Computed properties of VAu2 (I4/mmm)

VAu2 was modelled from TiAu2 (I4/mmm) by replacing Ti by V.

Method
We optimised the atoms and lattice with plane-wave r2SCAN in our DFT code, keeping the symmetry. For comparison we relaxed it with the hybrid HSE06 (our DFT code) and PBEsol (our DFT code).

Computing times, on virtual CPUs of a shared AMD EPYC server
Method | k-points | One run
r2SCAN (our DFT code) | 11×11×11 | 85 s on 1 CPU
r2SCAN (GPAW) | 11×11×11 | not given
PBEsol (our DFT code) | 11×11×11 | 41 s on 1 CPU
TPSS (VASP) | 11×11×11 | not given
SCAN+rVV10 (VASP) | 11×11×11 | not given
HISS (our DFT code) | 9×9×9 | 1.8 min on 6 CPUs
HSE06 (our DFT code) | 9×9×9 | 94 s on 6 CPUs
RPA@PBEsol (VASP) | n/a | not given
PBEsol+DMFT (w2dynamics) | 18×18×18 | not given
One run is the wall time to compute the 3-atom cell from scratch, at fixed geometry with those k-points, plus any analysis of its bands, orbitals and charges, which differs between methods. The RPA's time for a cell covers about twenty starts of its program, on the primitive cell and several k-meshes, which count as one run. DMFT's k-points and times are for primitive cells, which can have fewer atoms, and one run covers its bands and all the iterations of its loop.

r2SCAN tends to overstate a metal's moments. HSE06 tends to make a metal's bands too wide and its moments too large, so a GGA is often nearer to measurement. The density of states is a broadened average over interpolated bands, and can be 20% or more from the value at the Fermi level itself. Bulk VAu2 was computed with parallel spins. At its relaxed geometry under PBEsol, the lower of two antiparallel starts ends about 60 meV per magnetic atom lower, so the moment, gap and stability given are not the ground state's. That test may not hold for r2SCAN, which finds much larger moments.

Structure
{"space_group": "I4/mmm (No. 139)", "abc_angstrom": [3.398, 3.398, 8.682], "angles": [90, 90, 90], "sites": [["V", "2a", 0, 0, 0], ["Au", "4e", 0, 0, 0.3385]]}

Properties
Formation energy (eV/atom): r2SCAN gives −0.130, HSE06 gives −0.279, PBEsol gives −0.006
Spin moment per atom (μB): r2SCAN gives 0.74, HSE06 gives 0.91, PBEsol gives 0.55
Volume per atom (Å³): r2SCAN gives 16.71, HSE06 gives 17.22, PBEsol gives 15.93
Bulk modulus (GPa): HSE06 gives 122
Density of states at E_F (states/eV per atom): r2SCAN gives 0.64, HSE06 gives 0.33, PBEsol gives 1.14
Highest phonon at Γ (cm⁻¹): r2SCAN gives 206, HSE06 gives 206, PBEsol gives 201

It has no band gap in r2SCAN, and the states at the Fermi level are mainly V d. It has none in HISS or HSE06 either. Dynamical mean-field theory (PBEsol+DMFT in w2dynamics; U = 4.9 eV and J = 0.64 eV on V d) describes the paramagnet at 600 K. Such results depend on U and J. The paramagnet is a bad metal, in which d electrons of V scatter too strongly to form quasiparticles, so it has no mass enhancement. It has unscreened d moments of up to 2.5 μB.

Stability
At 0 K, r2SCAN finds no imaginary vibration at the zone centre. The RPA's numerical error is about 5 meV per atom in a crystal with a clear gap and 15 in one without (40 in a magnetic metal), or at times three times that, so it doesn't resolve smaller differences. In RPA@PBEsol (VASP), at the r2SCAN geometry and so with some strain energy, this crystal's formation energy from the elements is −0.060 eV/atom.